Relaxed structures: MgSc2Au4In

One point defect at a time was put into MgSc2Au4In: In vacancy; In-on-Au antisite (next to 6 Au, 1 In, 3 Mg and 4 Sc). The perfect cell has 32 atoms. Its lattice was held, and the atoms relaxed.

MgSc2Au4In (R-3m), relaxed in PBEsol:
{"group": "R-3m", "cell": {"a": 4.693, "c": 23.09}, "sites": [["Au", "6c", 0, 0, 0.1203], ["Au", "6c", 0, 0, 0.3709], ["In", "3b", 0, 0, 0.5], ["Mg", "3a", 0, 0, 0], ["Sc", "6c", 0, 0, 0.2482]]}

A neutral In vacancy in MgSc2Au4In (R-3m), 32-atom cell, relaxed in r2SCAN:
{"group": "R-3m", "cell": {"a": 9.452, "c": 23.285}, "sites": [["Au", "6c", 0, 0, 0.1206], ["Au", "6c", 0, 0, 0.3747], ["Au", "18h", 0.0012, 0.5006, 0.6299], ["Au", "18h", 0.0099, 0.505, 0.1218], ["In", "9d", 0, 0.5, 0.5], ["Mg", "3a", 0, 0, 0], ["Mg", "9e", 0, 0.5, 0], ["Sc", "6c", 0, 0, 0.2487], ["Sc", "18h", 0.0013, 0.5007, 0.2479]]}

A neutral In vacancy in MgSc2Au4In (R-3m), 32-atom cell, relaxed in PBEsol:
{"group": "R-3m", "cell": {"a": 9.387, "c": 23.09}, "sites": [["Au", "6c", 0, 0, 0.1239], ["Au", "6c", 0, 0, 0.3788], ["Au", "18h", 0.001, 0.5005, 0.1292], ["Au", "18h", 0.0129, 0.5064, 0.6228], ["In", "9e", 0, 0.5, 0], ["Mg", "3b", 0, 0, 0.5], ["Mg", "9d", 0, 0.5, 0.5], ["Sc", "6c", 0, 0, 0.2512], ["Sc", "18h", 0.0006, 0.5003, 0.7482]]}

A neutral In-on-Au antisite (next to 6 Au, 1 In, 3 Mg and 4 Sc) in MgSc2Au4In (R-3m), 32-atom cell, relaxed in r2SCAN:
{"group": "R3m", "cell": {"a": 9.452, "c": 23.285}, "sites": [["Au", "3a", 0, 0, 0.1196], ["Au", "3a", 0, 0, 0.3692], ["Au", "3a", 0, 0, 0.8794], ["Au", "9b", 0, 0.5, 0.6303], ["Au", "9b", 0.0012, 0.5006, 0.1201], ["Au", "9b", 0.0088, 0.5044, 0.3688], ["Au", "9b", 0.1698, 0.3397, 0.2155], ["In", "3a", 0, 0, 0.4958], ["In", "3a", 0, 0, 0.6276], ["In", "9b", 0.1682, 0.3364, 0.8331], ["Mg", "3a", 0, 0, 0.0007], ["Mg", "9b", 0.0097, 0.5048, 0.0013], ["Sc", "3a", 0, 0, 0.2469], ["Sc", "3a", 0, 0, 0.7556], ["Sc", "9b", 0.0031, 0.5015, 0.7522], ["Sc", "9b", 0.1713, 0.3427, 0.5805]]}

A neutral In-on-Au antisite (next to 6 Au, 1 In, 3 Mg and 4 Sc) in MgSc2Au4In (R-3m), 32-atom cell, relaxed in PBEsol:
{"group": "R3m", "cell": {"a": 9.387, "c": 23.09}, "sites": [["Au", "3a", 0, 0, 0.3791], ["Au", "3a", 0, 0, 0.6201], ["Au", "3a", 0, 0, 0.8699], ["Au", "9b", 0.0006, 0.5003, 0.6205], ["Au", "9b", 0.0072, 0.5036, 0.8696], ["Au", "9b", 0.1668, 0.3335, 0.4629], ["Au", "9b", 0.1697, 0.3393, 0.7147], ["In", "3a", 0, 0, 0.1277], ["In", "3a", 0, 0, 0.9959], ["In", "9b", 0.1682, 0.3363, 0.3332], ["Mg", "3a", 0, 0, 0.5007], ["Mg", "9b", 0.0095, 0.5048, 0.5012], ["Sc", "3a", 0, 0, 0.2554], ["Sc", "3a", 0, 0, 0.7471], ["Sc", "9b", 0.0026, 0.5013, 0.2521], ["Sc", "9b", 0.1711, 0.3422, 0.0806]]}
